Relaxed structures: Nb2MnPd

Films of Nb2MnPd with (110) faces were cut to different thicknesses. Each has the bulk's composition, and bare surfaces. The in-plane lattice was held at the bulk's, and all atoms relaxed.

Nb2MnPd (P4/mmm), relaxed in PBEsol:
{"group": "P4/mmm", "cell": {"a": 2.881, "c": 7.221}, "sites": [["Mn", "1c", 0.5, 0.5, 0], ["Nb", "2g", 0, 0, 0.22], ["Pd", "1d", 0.5, 0.5, 0.5]]}

The (110) surface of Nb2MnPd (P4/mmm), 4.1 Å film, relaxed in r2SCAN:
8
Lattice="7.2479 0 0 0 4.1126 0 0 0 15.0371" pbc="T T F"
Nb 1.492 2.056 6.541
Nb 5.756 2.056 6.541
Mn 0 0 6.589
Pd 3.624 0 6.667
Mn 0 2.056 8.449
Pd 3.624 2.056 8.37
Nb 1.492 0 8.496
Nb 5.756 0 8.496

The (110) surface of Nb2MnPd (P4/mmm), 4.1 Å film, relaxed in PBEsol:
8
Lattice="7.2212 0 0 0 4.0742 0 0 0 15.0371" pbc="T T F"
Mn 0 0 6.583
Nb 1.497 2.037 6.551
Nb 5.724 2.037 6.551
Pd 3.611 0 6.673
Pd 3.611 2.037 8.364
Nb 1.497 0 8.486
Nb 5.724 0 8.486
Mn 0 2.037 8.454

The (110) surface of Nb2MnPd (P4/mmm), 6.1 Å film, relaxed in r2SCAN:
12
Lattice="7.2479 0 0 0 4.1126 0 0 0 17.0742" pbc="T T F"
Nb 1.44 2.056 6.495
Nb 5.807 2.056 6.495
Mn 0 0 6.559
Pd 3.624 0 6.64
Nb 1.648 0 8.537
Nb 5.6 0 8.537
Mn 0 2.056 8.537
Pd 3.624 2.056 8.537
Pd 3.624 0 10.434
Mn 0 0 10.515
Nb 1.44 2.056 10.579
Nb 5.807 2.056 10.579

The (110) surface of Nb2MnPd (P4/mmm), 6.1 Å film, relaxed in PBEsol:
12
Lattice="7.2212 0 0 0 4.0742 0 0 0 17.0742" pbc="T T F"
Nb 1.447 2.037 6.521
Nb 5.774 2.037 6.521
Mn 0 0 6.566
Pd 3.611 0 6.653
Nb 1.642 0 8.537
Nb 5.579 0 8.537
Mn 0 2.037 8.537
Pd 3.611 2.037 8.537
Pd 3.611 0 10.421
Mn 0 0 10.509
Nb 1.447 2.037 10.553
Nb 5.774 2.037 10.553

The (110) surface of Nb2MnPd (P4/mmm), 8.1 Å film, relaxed in r2SCAN:
16
Lattice="7.2479 0 0 0 4.1126 0 0 0 19.1112" pbc="T T F"
Mn 0 0 6.532
Nb 1.441 2.056 6.477
Nb 5.807 2.056 6.477
Pd 3.624 0 6.664
Nb 1.609 0 8.506
Nb 5.638 0 8.506
Mn 0 2.056 8.499
Pd 3.624 2.056 8.533
Mn 0 0 10.612
Pd 3.624 0 10.578
Nb 1.609 2.056 10.605
Nb 5.638 2.056 10.605
Pd 3.624 2.056 12.447
Nb 1.441 0 12.634
Nb 5.807 0 12.634
Mn 0 2.056 12.579

The (110) surface of Nb2MnPd (P4/mmm), 8.1 Å film, relaxed in PBEsol:
16
Lattice="7.2212 0 0 0 4.0742 0 0 0 19.1112" pbc="T T F"
Mn 0 0 6.547
Nb 1.443 2.037 6.51
Nb 5.778 2.037 6.51
Pd 3.611 0 6.68
Nb 1.608 0 8.524
Nb 5.613 0 8.524
Mn 0 2.037 8.514
Pd 3.611 2.037 8.538
Mn 0 0 10.597
Pd 3.611 0 10.573
Nb 1.608 2.037 10.588
Nb 5.613 2.037 10.588
Pd 3.611 2.037 12.431
Nb 1.443 0 12.602
Nb 5.778 0 12.602
Mn 0 2.037 12.564
